Sr2ScNiO5 (Ima2)

The starting structure is that of Sr2ScGaO5 (Ima2), with Ga replaced by Ni.

Method
VASP relaxed the atoms and the lattice in PBE+U, with PBE PAW potentials (O, Sc_sv, Ni_pv, Sr_sv), a 520 eV cutoff, Gaussian smearing of 0.05 eV, U = 6.2 eV on Ni d and 4×4×4 k-points along the computed cell's own vectors. r2SCAN was run once at that geometry, with no U, from the same starting spins. The spins are collinear and spin–orbit coupling is left out, so no moment has an orbital part. An atom's moment is the part within a sphere round it, so the atoms' moments needn't add up to the cell's. In a test, such moments on V to Ni lay typically 0.2 to 0.4 μB from measured ordered moments. In a test, a search of spin orders like the one below ended with antiparallel spins for three in four known antiferromagnets, and with parallel ones for seven in eight ferromagnets.

Computing times, on virtual CPUs of a shared server
Method | k-points | Work | Runs | Total CPU time
PBE+U (VASP) | 4×4×4 | 1 cell of 18 atoms, relaxed | 16 | 5.8 h
r2SCAN (VASP) | 4×4×4 | 1 cell of 18 atoms, fixed geometry | 1 | 62 min
A total includes any relaxation, mostly from another method's geometry, and further runs for band edges, spin states, other properties or references, whose cells and meshes can differ.

The PBE+U formation energy is against the pure elements, each relaxed by the same method but with no U on Ni. It includes the fitted corrections of Wang et al. (2021) that the Materials Project uses: −0.687 eV for each O and −2.541 eV for each Ni. In a test on known compounds, such values lay typically 0.05 eV per atom from measured enthalpies, and over 0.18 in one case of ten. It doesn't show whether the crystal is stable against other compounds.

Structure
The crystal is orthorhombic (Ima2). Its 18-atom cell in fractional coordinates:
a, b, c = 5.753, 5.953, 8.647 Å; α, β, γ = 69.87°, 70.57°, 90°
O 0.2658 0.7661 0.9749
O 0.2407 0.2339 0.0251
O 0.7407 0.241 0.0251
O 0.7658 0.759 0.9749
O 0.3336 0.4242 0.2884
O 0.622 0.5758 0.7116
O 0.122 0.2126 0.7116
O 0.8336 0.7874 0.2884
O 0.596 0.0862 0.5
O 0.096 0.9138 0.5
Sc 0.5011 0.5 0
Sc 0.0011 0 0
Ni 0.7801 0.8201 0.5
Ni 0.2801 0.1799 0.5
Sr 0.8947 0.4029 0.2268
Sr 0.1215 0.5971 0.7732
Sr 0.6215 0.1296 0.7732
Sr 0.3947 0.8704 0.2268

Spin moments in μB, in the same order of atoms:
PBE+U: 0.00 0.00 0.00 0.00 −0.20 0.20 −0.20 0.20 0.00 0.00 0.00 0.00 2.02 −2.02 0.00 0.00 0.00 0.00
r2SCAN: 0.00 0.00 0.00 0.00 −0.23 0.23 −0.23 0.23 0.00 0.00 0.00 0.00 1.82 −1.82 0.00 0.00 0.00 0.00

Results
Net spin moment of the 18-atom cell: PBE+U gives 0.00 μB, r2SCAN gives 0.00 μB
Formation energy: PBE+U gives −2.779 eV/atom
Volume: PBE+U gives 14.44 Å³ per atom

In PBE+U the state given has antiparallel spins that cancel, and a gap at the computed k-points. Its spins started with sizes of 1 μB on Ni. The crystal was first relaxed from a start with parallel spins, and one other pattern of signs was then tried at that geometry. That lay 66 meV per atom of Ni below the first state, so it was relaxed in its turn and is the one given. The first had parallel spins, with a net moment of 6.00 μB for this cell. An order that wasn't tried may lie lower. The relaxation kept the symmetry of the atoms and their starting spins. Any distortions of under 0.02 Å were then averaged out.